Relaxed structures: Sc4RhPd2Au

Films of Sc4RhPd2Au with (10-10) faces were cut to different thicknesses. Each has the bulk's composition, and bare surfaces. Indices refer to the conventional cell of the ordered crystal (R-3m). On the cubic axes of the simpler crystal in which Rh and Au aren't told apart, (10-10) is of the type {211}. The in-plane lattice was held at the bulk's, and all atoms relaxed.

Sc4RhPd2Au (R-3m), relaxed in PBEsol:
{"group": "R-3m", "cell": {"a": 4.623, "c": 22.718}, "sites": [["Au", "3b", 0, 0, 0.5], ["Pd", "6c", 0, 0, 0.2519], ["Rh", "3a", 0, 0, 0], ["Sc", "6c", 0, 0, 0.1213], ["Sc", "6c", 0, 0, 0.3724]]}

The (10-10) surface of Sc4RhPd2Au (R-3m), 4.0 Å film, relaxed in r2SCAN:
24
Lattice="4.6595 0 0 0 22.9212 0 0 0 15.6693" pbc="T T F"
Sc 2.33 0.939 6.386
Sc 2.33 6.828 6.513
Au 2.33 3.817 6.648
Sc 2.33 12.612 6.595
Sc 2.33 18.017 6.576
Pd 2.33 20.844 6.687
Pd 2.33 9.522 6.802
Rh 2.33 15.169 7.036
Pd 0 1.958 7.686
Rh 0 7.64 7.835
Sc 0 10.394 7.817
Au 0 19.101 7.835
Sc 0 22.043 7.755
Sc 0 4.887 7.852
Sc 0 16.159 7.914
Pd 0 13.323 7.983
Rh 2.33 0.111 8.633
Pd 2.33 5.759 8.867
Au 2.33 11.463 9.021
Pd 2.33 17.358 8.983
Sc 2.33 2.668 9.074
Sc 2.33 20.185 9.093
Sc 2.33 8.452 9.156
Sc 2.33 14.342 9.283

The (10-10) surface of Sc4RhPd2Au (R-3m), 4.0 Å film, relaxed in PBEsol:
24
Lattice="4.6232 0 0 0 22.7179 0 0 0 15.6693" pbc="T T F"
Sc 2.312 0.922 6.4
Sc 2.312 6.768 6.509
Sc 2.312 12.495 6.588
Sc 2.312 17.863 6.563
Au 2.312 3.765 6.67
Pd 2.312 20.655 6.718
Pd 2.312 9.43 6.826
Rh 2.312 15.035 7.026
Pd 0 1.937 7.698
Sc 0 4.839 7.843
Rh 0 7.573 7.835
Sc 0 10.306 7.826
Au 0 18.932 7.835
Sc 0 21.848 7.767
Sc 0 16.015 7.902
Pd 0 13.208 7.971
Rh 2.312 0.11 8.644
Pd 2.312 5.715 8.844
Au 2.312 11.38 8.999
Pd 2.312 17.208 8.951
Sc 2.312 2.65 9.082
Sc 2.312 20 9.106
Sc 2.312 8.377 9.16
Sc 2.312 14.224 9.269

The (10-10) surface of Sc4RhPd2Au (R-3m), 5.3 Å film, relaxed in r2SCAN:
32
Lattice="4.6595 0 0 0 22.9212 0 0 0 17.0039" pbc="T T F"
Sc 2.33 18.015 6.504
Sc 2.33 0.96 6.58
Sc 2.33 12.596 6.606
Au 2.33 3.848 6.721
Sc 2.33 6.884 6.687
Pd 2.33 20.942 6.747
Rh 2.33 15.338 6.831
Pd 2.33 9.658 6.851
Sc 0 15.997 7.685
Sc 0 21.859 7.696
Pd 0 1.766 7.842
Sc 0 4.831 7.77
Sc 0 10.424 7.776
Au 0 18.92 7.771
Pd 0 13.227 7.901
Rh 0 7.536 8.009
Rh 2.33 0.104 8.995
Pd 2.33 17.334 9.103
Sc 2.33 2.809 9.234
Pd 2.33 5.874 9.162
Au 2.33 11.642 9.233
Sc 2.33 20.137 9.227
Sc 2.33 8.702 9.307
Sc 2.33 14.564 9.319
Rh 0 15.223 10.173
Pd 0 20.904 10.153
Sc 0 0.756 10.317
Au 0 3.792 10.283
Pd 0 9.62 10.257
Sc 0 6.681 10.424
Sc 0 17.965 10.398
Sc 0 12.546 10.5

The (10-10) surface of Sc4RhPd2Au (R-3m), 5.3 Å film, relaxed in PBEsol:
32
Lattice="4.6232 0 0 0 22.7179 0 0 0 17.0039" pbc="T T F"
Sc 2.312 17.857 6.514
Sc 2.312 0.938 6.594
Sc 2.312 12.489 6.603
Au 2.312 3.796 6.741
Sc 2.312 6.82 6.686
Rh 2.312 15.187 6.849
Pd 2.312 20.738 6.775
Pd 2.312 9.562 6.862
Sc 0 15.872 7.696
Sc 0 21.672 7.705
Sc 0 4.791 7.771
Sc 0 10.342 7.771
Au 0 18.764 7.795
Pd 0 1.759 7.859
Pd 0 13.123 7.911
Rh 0 7.481 8.006
Rh 2.312 0.092 8.998
Pd 2.312 5.814 9.145
Pd 2.312 17.168 9.093
Sc 2.312 2.781 9.233
Au 2.312 11.527 9.209
Sc 2.312 19.949 9.233
Sc 2.312 8.618 9.299
Sc 2.312 14.419 9.308
Pd 0 20.729 10.142
Pd 0 9.553 10.229
Rh 0 15.104 10.155
Sc 0 0.753 10.318
Au 0 3.776 10.263
Sc 0 6.635 10.41
Sc 0 17.801 10.401
Sc 0 12.433 10.49

The (10-10) surface of Sc4RhPd2Au (R-3m), 6.7 Å film, relaxed in r2SCAN:
40
Lattice="4.6595 0 0 0 22.9212 0 0 0 18.3386" pbc="T T F"
Sc 2.33 6.874 6.5
Sc 2.33 12.611 6.545
Sc 2.33 0.935 6.626
Au 2.33 3.859 6.588
Sc 2.33 17.997 6.59
Pd 2.33 9.673 6.668
Rh 2.33 15.383 6.84
Pd 2.33 21.003 6.763
Sc 0 4.847 7.728
Sc 0 10.386 7.676
Rh 0 7.519 7.842
Sc 0 16.02 7.815
Sc 0 21.9 7.823
Pd 0 1.742 7.926
Au 0 18.907 7.937
Pd 0 13.177 7.982
Sc 2.33 2.84 9.145
Pd 2.33 5.758 9.095
Sc 2.33 8.56 9.114
Rh 2.33 0 9.169
Au 2.33 11.461 9.169
Sc 2.33 14.361 9.225
Pd 2.33 17.163 9.244
Sc 2.33 20.081 9.194
Au 0 4.014 10.402
Pd 0 9.744 10.357
Pd 0 21.179 10.413
Sc 0 1.021 10.516
Sc 0 6.901 10.523
Rh 0 15.402 10.497
Sc 0 18.074 10.611
Sc 0 12.535 10.663
Rh 2.33 7.538 11.498
Pd 2.33 1.918 11.576
Sc 2.33 4.924 11.748
Pd 2.33 13.248 11.671
Sc 2.33 21.986 11.713
Sc 2.33 10.31 11.794
Sc 2.33 16.047 11.839
Au 2.33 19.062 11.751

The (10-10) surface of Sc4RhPd2Au (R-3m), 6.7 Å film, relaxed in PBEsol:
40
Lattice="4.6232 0 0 0 22.7179 0 0 0 18.3386" pbc="T T F"
Sc 2.312 6.807 6.52
Sc 2.312 0.919 6.636
Au 2.312 3.814 6.611
Sc 2.312 12.497 6.556
Sc 2.312 17.841 6.597
Pd 2.312 9.577 6.692
Pd 2.312 20.801 6.786
Rh 2.312 15.233 6.86
Sc 0 4.801 7.739
Sc 0 10.297 7.69
Sc 0 15.884 7.824
Sc 0 21.707 7.829
Pd 0 1.735 7.935
Rh 0 7.458 7.857
Au 0 18.748 7.94
Pd 0 13.067 7.989
Sc 2.312 2.816 9.143
Pd 2.312 5.702 9.104
Sc 2.312 8.485 9.116
Rh 2.312 0 9.169
Au 2.312 11.359 9.169
Sc 2.312 14.233 9.222
Pd 2.312 17.015 9.235
Sc 2.312 19.901 9.196
Pd 0 9.651 10.349
Au 0 3.97 10.399
Pd 0 20.983 10.404
Sc 0 1.011 10.51
Sc 0 6.834 10.514
Rh 0 15.26 10.481
Sc 0 12.421 10.649
Sc 0 17.917 10.599
Rh 2.312 7.485 11.479
Pd 2.312 1.917 11.553
Pd 2.312 13.141 11.647
Sc 2.312 4.877 11.742
Au 2.312 18.904 11.727
Sc 2.312 21.799 11.702
Sc 2.312 10.22 11.782
Sc 2.312 15.911 11.819
